Relaxed structures: SiC

Films of SiC with (11-20) faces were cut to different thicknesses. Hydrogen caps every broken bond. The in-plane lattice was held at the bulk's, and all atoms relaxed.

The (11-20) surface of SiC (P63mc), 4.6 Å film, hydrogen-capped, relaxed in PBE (VASP):
20
Lattice="5.074 0 0 0 5.3549 0 0 0 18.4926" pbc="T T F"
H 2.984 1.584 6.472
H 0.447 3.771 6.472
H 0.293 1.388 6.825
H 2.83 3.967 6.825
C 0.648 0.875 7.734
Si 2.53 0.883 7.719
C 3.186 4.48 7.734
Si 5.067 4.472 7.719
Si 0 1.796 9.246
C 3.178 1.787 9.246
C 0.641 3.567 9.246
Si 2.537 3.559 9.246
C 0.648 0.875 10.758
Si 2.53 0.883 10.774
C 3.186 4.48 10.758
Si 5.067 4.472 10.774
H 0.293 1.388 11.667
H 2.83 3.967 11.667
H 2.984 1.584 12.02
H 0.447 3.771 12.02

The (11-20) surface of SiC (P63mc), 6.2 Å film, hydrogen-capped, relaxed in PBE (VASP):
24
Lattice="5.074 0 0 0 5.3549 0 0 0 20.0385" pbc="T T F"
H 2.98 1.58 6.466
H 0.443 3.775 6.466
H 0.289 1.392 6.832
H 2.826 3.963 6.832
C 0.649 0.874 7.736
Si 2.53 0.884 7.718
C 3.186 4.481 7.736
Si 5.067 4.471 7.718
C 3.177 1.786 9.244
C 0.64 3.569 9.244
Si 0.005 1.791 9.251
Si 2.542 3.564 9.251
C 0.64 0.892 10.794
Si 2.542 0.886 10.787
Si 0.005 4.468 10.787
C 3.177 4.463 10.794
C 3.186 1.804 12.302
Si 5.067 1.793 12.321
C 0.649 3.551 12.302
Si 2.53 3.561 12.321
H 2.826 1.285 13.207
H 0.289 4.07 13.207
H 0.443 1.098 13.572
H 2.98 4.257 13.572

The (11-20) surface of SiC (P63mc), 7.7 Å film, hydrogen-capped, relaxed in PBE (VASP):
28
Lattice="5.074 0 0 0 5.3549 0 0 0 21.5843" pbc="T T F"
H 2.979 1.582 6.47
H 0.442 3.773 6.47
H 0.289 1.39 6.828
H 2.826 3.965 6.828
C 0.647 0.874 7.734
Si 2.528 0.884 7.719
C 3.184 4.481 7.734
Si 5.065 4.471 7.719
C 3.177 1.787 9.246
C 0.64 3.568 9.246
Si 0.004 1.79 9.25
Si 2.541 3.565 9.25
C 0.638 0.894 10.792
Si 2.545 0.892 10.792
Si 0.008 4.463 10.792
C 3.175 4.461 10.792
Si 0.004 1.79 12.334
C 3.177 1.787 12.339
C 0.64 3.568 12.339
Si 2.541 3.565 12.334
C 0.647 0.874 13.85
Si 2.528 0.884 13.865
C 3.184 4.481 13.85
Si 5.065 4.471 13.865
H 0.289 1.39 14.756
H 2.826 3.965 14.756
H 2.979 1.582 15.114
H 0.442 3.773 15.114

The (11-20) surface of SiC (P63mc), 9.3 Å film, hydrogen-capped, relaxed in PBE (VASP):
32
Lattice="5.074 0 0 0 5.3549 0 0 0 23.1301" pbc="T T F"
H 2.978 1.58 6.468
H 0.441 3.774 6.468
H 0.287 1.392 6.83
H 2.824 3.963 6.83
C 0.646 0.874 7.735
Si 2.528 0.883 7.718
C 3.184 4.481 7.735
Si 5.065 4.471 7.718
C 3.176 1.786 9.244
C 0.639 3.569 9.244
Si 0.003 1.791 9.251
Si 2.54 3.564 9.251
C 0.638 0.893 10.793
Si 2.546 0.893 10.792
Si 0.009 4.462 10.792
C 3.175 4.462 10.793
Si 0.009 1.785 12.338
C 3.175 1.785 12.337
C 0.638 3.57 12.337
Si 2.546 3.57 12.338
C 0.639 0.891 13.886
Si 2.54 0.887 13.879
Si 0.003 4.468 13.879
C 3.176 4.464 13.886
C 3.184 1.803 15.395
Si 5.065 1.794 15.412
C 0.646 3.552 15.395
Si 2.528 3.561 15.412
H 2.824 1.286 16.3
H 0.287 4.069 16.3
H 0.441 1.097 16.662
H 2.978 4.258 16.662
